Relaxed structures: CeFeSi

In CeFeSi, every Fe atom was replaced by Co, Mo or Ru. Each began in the structure of CeFeSi, and the atoms and the lattice relaxed within its symmetry.

CeRuSi (P4/nmm), spin-polarized, relaxed in PBEsol (VASP):
{"group": "P4/nmm", "origin": 2, "cell": {"a": 4.157, "c": 6.651}, "sites": [["Ce", "2c", 0.25, 0.25, 0.3218], ["Ru", "2a", 0.25, 0.75, 0], ["Si", "2c", 0.25, 0.25, 0.8114]]}

CeMoSi (P4/nmm), held on the lattice of CeFeSi, relaxed in PBEsol (VASP):
{"group": "P4/nmm", "origin": 2, "cell": {"a": 3.992, "c": 6.57}, "sites": [["Ce", "2c", 0.25, 0.25, 0.3433], ["Mo", "2a", 0.25, 0.75, 0], ["Si", "2c", 0.25, 0.25, 0.7729]]}
